Relaxed structures: SnGe9

One point defect at a time was put into SnGe9: Sn-on-Ge antisite (site 3 of 9); Ge vacancy (site 7 of 9). The perfect cell has 30 atoms. Its lattice was held, and the atoms relaxed.

A neutral Sn-on-Ge antisite (site 3 of 9) in SnGe9 (R3m), 30-atom cell, relaxed in PBEsol:
30
Lattice="0 7.0684 0 -6.1214 3.5342 0 2.0405 1.1781 16.648" pbc="T T T"
Ge -2.051 3.528 2.351
Ge -4.066 7.056 2.35
Ge -0.003 7.088 2.35
Sn -4.092 9.418 3.345
Sn 0 2.369 3.365
Sn -2.03 5.884 3.365
Ge 0 2.36 5.995
Ge -2.037 5.888 5.995
Ge -4.085 9.422 5.969
Ge -4.081 4.703 6.761
Ge 0.008 4.717 6.773
Ge -2.049 8.251 6.761
Ge -4.081 4.701 9.213
Ge 0.01 4.718 9.222
Ge -2.05 8.252 9.213
Ge -2.024 3.544 9.99
Ge -4.08 7.048 9.991
Ge -0.017 7.08 9.991
Ge -1.939 3.593 12.436
Ge -4.08 6.95 12.438
Ge -0.102 7.128 12.438
Ge -0.001 2.357 13.276
Ge -2.04 5.889 13.276
Sn -4.081 9.424 13.271
Ge -0.001 2.357 15.743
Ge -2.04 5.889 15.743
Ge -4.08 9.425 15.868
Ge -4.083 4.729 16.561
Ge -0.012 4.706 16.562
Ge -2.027 8.237 16.561

A neutral Ge vacancy (site 7 of 9) in SnGe9 (R3m), 30-atom cell, relaxed in PBEsol:
29
Lattice="0 7.0684 0 -6.1214 3.5342 0 2.0405 1.1781 16.648" pbc="T T T"
Ge -2.043 3.541 2.394
Ge -4.076 7.063 2.394
Ge 0.01 7.074 2.374
Sn 0.018 2.346 3.551
Sn -2.042 5.889 3.55
Sn -4.081 9.445 3.551
Ge 0.285 2.195 6.245
Ge -2.318 5.73 6.241
Ge -4.078 9.752 6.245
Ge 0.004 4.716 6.689
Ge -2.035 8.248 6.689
Ge -4.09 4.707 8.811
Ge -0.006 4.709 9.157
Ge -2.046 8.243 9.157
Ge -2.084 3.554 9.89
Ge -4.086 7.021 9.89
Ge 0.031 7.086 9.892
Ge -2.07 3.55 12.392
Ge -4.082 7.035 12.392
Ge 0.022 7.081 12.394
Ge -0.014 2.362 13.217
Ge -2.03 5.896 13.23
Ge -4.083 9.409 13.217
Ge -0.008 2.361 15.713
Ge -2.032 5.895 15.735
Ge -4.081 9.415 15.713
Ge -4.089 4.707 16.543
Ge 0.01 4.707 16.568
Ge -2.04 8.257 16.568
